Crystal record: IrRhPt10 (C2/m)

This crystal was derived from RhPt5 (Cmmm) by replacing 50% of the Rh by Ir in an ordered pattern.

Method
r2SCAN: meta-GGA DFT (our DFT code), gave the structure
HSE06: hybrid DFT (our DFT code), relaxed for itself
PBEsol: plane-wave DFT (our DFT code), relaxed for itself
PET-OMAD-S: machine-learned potential, relaxed for itself

Computing times, on virtual CPUs of a shared AMD EPYC server
Method | k-points | One run
r2SCAN (our DFT code) | 6×6×5 | 2.1 min on 1 CPU
PBEsol (our DFT code) | 6×6×5 | 96 s on 1 CPU
r2SCAN+D3(BJ)-ATM (our DFT code) | 6×6×5 | 96 s on 2 CPUs
r2SCAN-L (VASP) | 6×6×5 | not given
HISS (our DFT code) | 6×6×5 | 1.8 min on 8 CPUs
HSE06 (our DFT code) | 6×6×5 | 1.7 min on 8 CPUs
PET-OMAD-S | n/a | under 1 s on 1 CPU
One run is the wall time to compute the 12-atom cell from scratch, at fixed geometry with those k-points, plus any analysis of its bands, orbitals and charges, which differs between methods.

HSE06 tends to make a metal's bands too wide and its moments too large, so a GGA is often nearer to measurement. The density of states is a broadened average over interpolated bands, and can be 20% or more from the value at the Fermi level itself.

Structure
The crystal is monoclinic (C2/m). Its primitive cell in POSCAR format:
IrRhPt10
1.0
3.9132 3.9126 0.0004
3.9132 -3.9126 -0.0004
0 1.9557 -5.9048
Ir Rh Pt
1 1 10
Direct
0 0 0
0.5 0.5 0
0.5 0 0
0 0.5 0
0.1675 0.8325 0.328
0.6673 0.3327 0.333
0.3327 0.6673 0.667
0.8325 0.1675 0.672
0.3316 0.1673 0.6714
0.8327 0.6684 0.6714
0.6684 0.8327 0.3286
0.1673 0.3316 0.3286

Properties
Formation energy (eV/atom): r2SCAN gives 0.018, HSE06 gives 0.018, PBEsol gives 0.017, PET-OMAD-S gives 0.009
Volume per atom (Å³): r2SCAN gives 15.07, HSE06 gives 14.90, PBEsol gives 14.82, PET-OMAD-S gives 14.79
Bulk modulus (GPa): PBEsol gives 296, PET-OMAD-S gives 281
Density of states within 0.4 eV of E_F (states/eV per atom): r2SCAN gives 1.44, HSE06 gives 1.10, PBEsol gives 1.49
Shear modulus (GPa): PBEsol gives 89, PET-OMAD-S gives 75
Debye temperature from elasticity (K): PBEsol gives 282, PET-OMAD-S gives 259

It has no band gap in r2SCAN, and the states at the Fermi level are mainly Pt d. It has none in HISS or HSE06 either.

Stability
At 0 K, r2SCAN finds no imaginary vibration at the zone centre.